Relaxed structures: VS2

In VS2, a fraction x of the V atoms was replaced by Ge. Every composition used one cell of 12 atoms with 4 of these sites, and the atoms and the lattice relaxed.

VS2 (P42/mnm), relaxed in BEEF-vdW (VASP):
{"group": "P4_2/mnm", "cell": {"a": 5.741, "c": 3.217}, "sites": [["S", "4f", 0.2034, 0.7966, 0.5], ["V", "2a", 0, 0, 0]]}

VS2 (P42/mnm), relaxed in r2SCAN+D3(BJ) (our DFT code):
{"group": "P4_2/mnm", "cell": {"a": 5.671, "c": 3.183}, "sites": [["S", "4f", 0.2041, 0.7959, 0.5], ["V", "2a", 0, 0, 0]]}

VS2 (P42/mnm), relaxed in HSE12s (our DFT code):
{"group": "P4_2/mnm", "cell": {"a": 5.666, "c": 3.13}, "sites": [["S", "4f", 0.2029, 0.7971, 0.5], ["V", "2a", 0, 0, 0]]}

V3GeS8 (Immm), spin-polarized, unstable to distortion according to a learned potential, relaxed in PBEsol (our DFT code):
{"group": "Immm", "cell": {"a": 6.754, "b": 7.837, "c": 8.05}, "sites": [["Ge", "2a", 0, 0, 0], ["S", "4i", 0, 0, 0.3201], ["S", "4j", 0, 0.5, 0.2059], ["S", "8n", 0.2371, 0.2991, 0.5], ["V", "2b", 0, 0.5, 0.5], ["V", "4f", 0.2227, 0.5, 0]]}

V3GeS8 (Immm), spin-polarized, unstable to distortion according to a learned potential, relaxed in r2SCAN+D3(BJ) (our DFT code):
{"group": "Immm", "cell": {"a": 6.943, "b": 7.867, "c": 8.013}, "sites": [["Ge", "2a", 0, 0, 0], ["S", "4i", 0, 0, 0.3163], ["S", "4j", 0, 0.5, 0.2039], ["S", "8n", 0.2485, 0.3034, 0.5], ["V", "2b", 0, 0.5, 0.5], ["V", "4f", 0.2305, 0.5, 0]]}

V3GeS8 (Immm), spin-polarized, unstable to distortion according to a learned potential, relaxed in HSE06 (our DFT code):
{"group": "Immm", "cell": {"a": 6.941, "b": 7.887, "c": 8.041}, "sites": [["Ge", "2a", 0, 0, 0], ["S", "4i", 0, 0, 0.316], ["S", "4j", 0, 0.5, 0.2049], ["S", "8n", 0.25, 0.3038, 0.5], ["V", "2b", 0, 0.5, 0.5], ["V", "4f", 0.2283, 0.5, 0]]}

VGeS4 (I41md), unstable to distortion according to a learned potential, relaxed in PBEsol (our DFT code):
{"group": "I4_1md", "cell": {"a": 7.963, "c": 7.017}, "sites": [["Ge", "4a", 0, 0, 0.248], ["S", "8b", 0, 0.1896, 0.514], ["S", "8b", 0, 0.1937, 0.9852], ["V", "4a", 0, 0, 0.7536]]}

VGeS4 (I41md), unstable to distortion according to a learned potential, relaxed in BEEF-vdW (VASP):
{"group": "I4_1md", "cell": {"a": 8.165, "c": 7.086}, "sites": [["Ge", "4a", 0, 0, 0.2493], ["S", "8b", 0, 0.1883, 0.5144], ["S", "8b", 0, 0.1918, 0.9847], ["V", "4a", 0, 0, 0.7525]]}

VGeS4 (I41md), unstable to distortion according to a learned potential, relaxed in r2SCAN+D3(BJ) (our DFT code):
{"group": "I4_1md", "cell": {"a": 7.992, "c": 7.009}, "sites": [["Ge", "4a", 0, 0, 0.2488], ["S", "8b", 0, 0.19, 0.5116], ["S", "8b", 0, 0.1923, 0.9875], ["V", "4a", 0, 0, 0.7529]]}

VGeS4 (I41md), unstable to distortion according to a learned potential, relaxed in HSE06 (our DFT code):
{"group": "I4_1md", "cell": {"a": 8.04, "c": 6.959}, "sites": [["Ge", "4a", 0, 0, 0.2491], ["S", "8b", 0, 0.1883, 0.5132], ["S", "8b", 0, 0.1906, 0.9859], ["V", "4a", 0, 0, 0.7526]]}

VGeS4 (I41md), unstable to distortion according to a learned potential, relaxed in HSE12s (our DFT code):
{"group": "I4_1md", "cell": {"a": 7.993, "c": 6.947}, "sites": [["Ge", "4a", 0, 0, 0.2486], ["S", "8b", 0, 0.1882, 0.5123], ["S", "8b", 0, 0.1906, 0.9872], ["V", "4a", 0, 0, 0.7523]]}

VGeS4 (I41md), unstable to distortion according to a learned potential, relaxed in LDA (CP2K):
{"group": "I4_1md", "cell": {"a": 7.885, "c": 6.966}, "sites": [["Ge", "4a", 0, 0, 0.2476], ["S", "8b", 0, 0.1899, 0.5132], ["S", "8b", 0, 0.1946, 0.9859], ["V", "4a", 0, 0, 0.7542]]}

VGe3S8 (Immm), not the ground state, unstable to distortion according to a learned potential, relaxed in PBEsol (our DFT code) (doubtful):
{"group": "Immm", "cell": {"a": 7.074, "b": 7.982, "c": 8.02}, "sites": [["Ge", "2d", 0, 0.5, 0], ["Ge", "4e", 0.2473, 0, 0], ["S", "4i", 0, 0, 0.1956], ["S", "4j", 0, 0.5, 0.3068], ["S", "8n", 0.2369, 0.189, 0.5], ["V", "2c", 0, 0, 0.5]]}

VGe3S8 (Immm), not the ground state, unstable to distortion according to a learned potential, relaxed in r2SCAN+D3(BJ) (our DFT code) (doubtful):
{"group": "Immm", "cell": {"a": 7.023, "b": 8.028, "c": 8.064}, "sites": [["Ge", "2d", 0, 0.5, 0], ["Ge", "4e", 0.2479, 0, 0], ["S", "4i", 0, 0, 0.1934], ["S", "4j", 0, 0.5, 0.3076], ["S", "8n", 0.2386, 0.1892, 0.5], ["V", "2c", 0, 0, 0.5]]}

VGe3S8 (Immm), not the ground state, unstable to distortion according to a learned potential, relaxed in HSE06 (our DFT code) (doubtful):
{"group": "Immm", "cell": {"a": 6.929, "b": 8.16, "c": 8.161}, "sites": [["Ge", "2c", 0, 0, 0.5], ["Ge", "4e", 0.2485, 0.5, 0.5], ["S", "4i", 0, 0, 0.1899], ["S", "4j", 0, 0.5, 0.3094], ["S", "8n", 0.2363, 0.3133, 0], ["V", "2d", 0, 0.5, 0]]}

GeS2 (P42/mnm), relaxed in r2SCAN (our DFT code):
{"group": "P4_2/mnm", "cell": {"a": 5.938, "c": 3.432}, "sites": [["Ge", "2a", 0, 0, 0], ["S", "4f", 0.1869, 0.8131, 0.5]]}

GeS2 (P42/mnm), relaxed in BEEF-vdW (VASP):
{"group": "P4_2/mnm", "cell": {"a": 6.149, "c": 3.429}, "sites": [["Ge", "2a", 0, 0, 0], ["S", "4f", 0.183, 0.817, 0.5]]}

GeS2 (P42/mnm), relaxed in r2SCAN+D3(BJ) (our DFT code):
{"group": "P4_2/mnm", "cell": {"a": 5.829, "c": 3.456}, "sites": [["Ge", "2a", 0, 0, 0], ["S", "4f", 0.1895, 0.8105, 0.5]]}

GeS2 (P42/mnm), relaxed in HSE06 (our DFT code):
{"group": "P4_2/mnm", "cell": {"a": 5.982, "c": 3.395}, "sites": [["Ge", "2a", 0, 0, 0], ["S", "4f", 0.1846, 0.8154, 0.5]]}

GeS2 (P42/mnm), relaxed in HSE12s (our DFT code):
{"group": "P4_2/mnm", "cell": {"a": 5.951, "c": 3.388}, "sites": [["Ge", "2a", 0, 0, 0], ["S", "4f", 0.1846, 0.8154, 0.5]]}

GeS2 (P42/mnm), relaxed in LDA (CP2K):
{"group": "P4_2/mnm", "cell": {"a": 5.735, "c": 3.459}, "sites": [["Ge", "2a", 0, 0, 0], ["S", "4f", 0.1917, 0.8083, 0.5]]}
